Relaxed structures: Ge7Si5

One point defect at a time was put into Ge7Si5: Si vacancy (site 4 of 5); Ge vacancy (site 7 of 7); Ge interstitial. The perfect cell has 36 atoms. Its lattice was held, and the atoms relaxed.

Ge7Si5 (Cm), relaxed in PBE (GPAW):
{"group": "Cm", "cell": {"a": 17.332, "b": 3.99, "c": 7.983, "beta": 103.35}, "sites": [["Ge", "2a", 0.0812, 0, 0.2883], ["Ge", "2a", 0.0827, 0, 0.7943], ["Ge", "2a", 0.1676, 0.5, 0.329], ["Ge", "2a", 0.2487, 0.5, 0.6298], ["Ge", "2a", 0.3327, 0, 0.1609], ["Ge", "2a", 0.3349, 0, 0.6724], ["Ge", "2a", 0.4185, 0, 0.4585], ["Si", "2a", 0.001, 0, 0.5008], ["Si", "2a", 0.166, 0.5, 0.8379], ["Si", "2a", 0.2496, 0.5, 0.1193], ["Si", "2a", 0.419, 0, 0.9602], ["Si", "2a", 0.4973, 0.5, 0.9986]]}

A neutral Si vacancy (site 4 of 5) in Ge7Si5 (Cm), 36-atom cell, spin-polarized, relaxed in PBE (GPAW):
35
Lattice="-1.8336 3.9898 7.7697 -6.8323 1.9949 -7.7594 -8.6659 -5.9847 0.0103" pbc="T T T"
Si -11.434 -2.013 -6.789
Ge -10.016 -0.001 -6.471
Ge -6.264 1.991 -5.306
Ge -13.291 -2.052 -5.17
Ge -8.879 0.16 -4.212
Ge -12.329 -1.971 -2.885
Ge -10.826 0.022 -2.597
Ge -10.937 -3.988 -2.537
Ge -6.885 1.995 -1.72
Ge -6.847 -1.999 -1.603
Ge -15.529 0.011 -1.541
Si -14.166 -2 -1.262
Si -5.493 0.007 -1.288
Si -10.014 -3.983 -0.295
Si -9.994 0.001 -0.319
Si -10.013 3.984 -0.314
Si -8.71 -1.996 0.001
Si -8.701 1.998 -0.04
Si -0.078 0.001 0.058
Si -4.54 0.014 0.918
Si -13.274 -1.989 0.964
Ge -11.876 -0.004 1.246
Ge -3.183 2.002 1.31
Ge -7.764 1.981 2.234
Ge -7.791 -1.982 2.263
Ge -6.335 -0.008 2.558
Ge -6.453 4.048 2.575
Ge -10.941 -0.004 3.563
Ge -2.043 1.829 3.573
Si -9.579 -2.01 3.917
Si -9.567 2.005 3.877
Ge -5.476 -0.002 4.901
Ge -5.49 3.97 4.869
Ge -4.006 1.972 5.163
Si -7.31 0.004 6.53

A neutral Ge vacancy (site 7 of 7) in Ge7Si5 (Cm), 36-atom cell, relaxed in PBE (GPAW):
35
Lattice="-1.8336 3.9898 7.7697 -6.8323 1.9949 -7.7594 -8.6659 -5.9847 0.0103" pbc="T T T"
Ge -10.056 -0.035 -6.465
Ge -5.944 1.994 -5.51
Ge -13.124 -2.022 -5.222
Ge -9.116 -0.006 -4.113
Si -7.743 1.993 -3.857
Ge -12.341 -2.015 -2.856
Ge -3.655 0.018 -2.893
Ge -10.841 -3.984 -2.683
Ge -10.968 -0.006 -2.355
Ge -6.895 -1.987 -1.578
Ge -15.523 0.007 -1.596
Ge -6.901 1.976 -1.559
Si -5.494 0.002 -1.269
Si -14.154 -1.999 -1.214
Si -9.972 -3.992 -0.366
Si -10.007 3.994 -0.266
Si -8.76 -1.969 0.033
Si -10.184 -0.005 0.01
Si -0.036 -0.003 -0.012
Si -8.769 1.969 0.057
Si -13.115 -1.86 0.919
Si -4.572 0.004 0.924
Si -13.126 1.876 0.941
Ge -3.194 2.034 1.195
Ge -7.756 -2.024 2.247
Ge -7.763 2.024 2.262
Ge -6.283 4.019 2.519
Ge -6.359 -0.003 2.572
Ge -10.903 -0.004 3.183
Ge -2.249 2.001 3.533
Si -9.575 -1.977 3.86
Si -9.584 1.972 3.877
Ge -5.522 0.002 4.926
Ge -4.092 1.995 5.233
Si -7.332 0 6.563

A neutral Ge interstitial in Ge7Si5 (Cm), 36-atom cell, relaxed in PBE (GPAW):
37
Lattice="-1.8336 3.9898 7.7697 -6.8323 1.9949 -7.7594 -8.6659 -5.9847 0.0103" pbc="T T T"
Ge -10.009 0.056 -6.551
Ge -5.95 1.988 -5.559
Ge -13.217 -1.996 -5.246
Ge -10.4 -2.014 -4.432
Ge -8.962 0.176 -4.188
Si -7.624 2.148 -3.84
Ge -3.711 -0.022 -2.868
Ge -12.498 -1.998 -2.77
Ge -10.945 -4.026 -2.514
Ge -10.943 0.016 -2.522
Ge -6.868 -1.984 -1.589
Ge -15.533 0.007 -1.542
Ge -6.862 1.995 -1.546
Si -5.505 0.003 -1.249
Si -14.249 -1.992 -1.101
Si -10.008 -3.983 -0.291
Si -9.974 -0.017 -0.315
Si -9.988 3.988 -0.327
Si -8.724 -2.007 -0.024
Si -0.079 0.006 -0.023
Si -8.745 1.99 -0.015
Si -4.583 0.026 0.91
Si -13.21 2.005 0.865
Si -13.233 -2.004 1.004
Ge -11.831 -0.033 1.232
Ge -3.205 1.993 1.239
Ge -7.781 -1.988 2.201
Ge -7.812 1.996 2.216
Ge -6.379 0.01 2.531
Ge -6.389 3.979 2.575
Ge -2.287 1.995 3.545
Ge -10.776 -0.172 3.605
Si -9.452 -2.152 3.924
Si -9.555 2.006 3.902
Ge -5.534 0.005 4.858
Ge -4.108 1.985 5.224
Si -7.344 0.008 6.465
